Relaxed structures: In4GaAsSb4

One point defect at a time was put into In4GaAsSb4: Sb vacancy (site 2 of 4); Sb vacancy (site 3 of 4). The perfect cell has 30 atoms. Its lattice was held, and the atoms relaxed.

A neutral Sb vacancy (site 2 of 4) in In4GaAsSb4 (Imm2), 30-atom cell, relaxed in r2SCAN:
29
Lattice="4.5163 4.5164 0 9.0325 -4.5164 0 -2.2581 -2.2582 -15.9549" pbc="T T T"
Sb 4.503 -2.36 -14.476
Sb 9.012 -2.265 -14.476
Sb -0.016 -2.249 -14.423
In 4.447 -0.091 -12.83
In 4.642 -4.587 -12.686
In 9.007 -4.472 -12.712
Sb 6.744 -0.123 -11.179
Sb 2.277 0.117 -11.022
Sb 6.877 -4.828 -10.897
In 2.054 -2.309 -9.6
In 6.812 -2.387 -9.485
In 3.259 1.966 -8.933
Sb 9.301 -2.181 -7.958
Sb 4.387 -2.279 -7.894
Ga 4.295 0.14 -6.671
Ga 8.944 0.013 -6.398
Ga 8.965 -3.937 -6.051
Sb 6.599 0.041 -5.053
Sb 2.222 0.008 -4.88
Sb 11.186 0.03 -4.863
In 6.69 -2.163 -3.211
In 6.708 2.205 -3.217
In 11.281 -2.247 -3.138
As 4.444 -2.262 -1.726
As 8.978 -2.232 -1.728
As 4.5 2.251 -1.665
In 9.028 -4.491 -0.204
In 4.47 -0.039 -0.194
In 9.01 0.006 -0.222

A neutral Sb vacancy (site 2 of 4) in In4GaAsSb4 (Imm2), 30-atom cell, relaxed in PBEsol:
29
Lattice="4.4972 4.4973 0 8.9945 -4.4973 0 -2.2486 -2.2486 -15.8521" pbc="T T T"
Sb 4.477 -2.347 -14.371
Sb 8.968 -2.255 -14.373
Sb -0.016 -2.236 -14.318
In 4.386 -0.087 -12.728
In 4.614 -4.565 -12.59
In 8.944 -4.453 -12.611
Sb 6.693 -0.114 -11.107
Sb 2.238 0.17 -10.91
Sb 6.828 -4.862 -10.796
In 2.032 -2.283 -9.528
In 6.783 -2.39 -9.445
In 3.304 1.959 -8.802
Sb 9.294 -2.16 -7.971
Sb 4.376 -2.265 -7.855
Ga 4.301 0.132 -6.624
Ga 8.913 -0.002 -6.378
Ga 8.935 -3.917 -6.061
Sb 6.581 0.034 -5.031
Sb 2.22 0.007 -4.866
Sb 11.146 0.025 -4.853
In 6.668 -2.164 -3.2
In 6.684 2.193 -3.206
In 11.235 -2.24 -3.128
As 4.428 -2.252 -1.719
As 8.94 -2.222 -1.719
As 4.485 2.244 -1.656
In 8.99 -4.47 -0.198
In 4.449 -0.04 -0.193
In 8.967 0.008 -0.218

A neutral Sb vacancy (site 3 of 4) in In4GaAsSb4 (Imm2), 30-atom cell, relaxed in r2SCAN:
29
Lattice="4.5163 4.5164 0 9.0325 -4.5164 0 -2.2581 -2.2582 -15.9549" pbc="T T T"
Sb 9.017 -2.185 -14.529
Sb -0.082 -2.556 -14.24
Sb 4.396 -2.006 -14.244
In 8.552 -4.549 -13.15
In 4.374 -4.443 -12.835
In 3.776 -0.045 -11.957
Sb 6.599 0.016 -11.162
Sb 6.673 -4.506 -11.088
In 2.504 1.984 -9.78
In 2.483 -2.12 -9.661
In 6.914 -2.18 -9.407
Sb 9.282 -2.309 -7.909
Sb 4.68 2.303 -7.919
Sb 4.613 -2.228 -7.78
Ga 0.058 0.009 -6.365
Ga 9.126 -0.038 -6.363
Ga 4.616 0.057 -6.337
Sb 2.307 0.026 -4.854
Sb 11.358 0.012 -4.85
Sb 6.859 -0.011 -4.846
In 6.781 -2.261 -3.109
In 11.274 -2.236 -3.119
In 6.784 2.267 -3.142
As 4.502 -2.226 -1.632
As 9.018 -2.226 -1.598
As 4.498 2.219 -1.642
In 0.06 -0.027 -0.189
In 4.471 -0.019 -0.06
In 8.885 0.069 -0.115

A neutral Sb vacancy (site 3 of 4) in In4GaAsSb4 (Imm2), 30-atom cell, relaxed in PBEsol:
29
Lattice="4.4972 4.4973 0 8.9945 -4.4973 0 -2.2486 -2.2486 -15.8521" pbc="T T T"
Sb 8.994 -2.186 -14.426
Sb -0.057 -2.593 -14.118
Sb 4.392 -1.951 -14.133
In 8.536 -4.554 -13.049
In 4.356 -4.409 -12.77
In 3.688 -0.045 -11.843
Sb 6.536 0.021 -11.135
Sb 6.629 -4.487 -11.013
In 2.489 1.97 -9.722
In 2.471 -2.115 -9.622
In 6.889 -2.149 -9.365
Sb 9.247 -2.296 -7.87
Sb 4.665 2.293 -7.881
Sb 4.594 -2.215 -7.746
Ga 0.048 0.011 -6.331
Ga 9.082 -0.036 -6.333
Ga 4.592 0.06 -6.303
Sb 2.293 0.027 -4.828
Sb 6.83 -0.012 -4.818
Sb 11.304 0.012 -4.822
In 6.758 -2.253 -3.085
In 11.224 -2.225 -3.095
In 6.757 2.257 -3.119
As 4.489 -2.216 -1.616
As 8.983 -2.22 -1.576
As 4.48 2.21 -1.627
In 0.087 -0.029 -0.168
In 8.86 0.067 -0.104
In 4.469 -0.019 -0.049
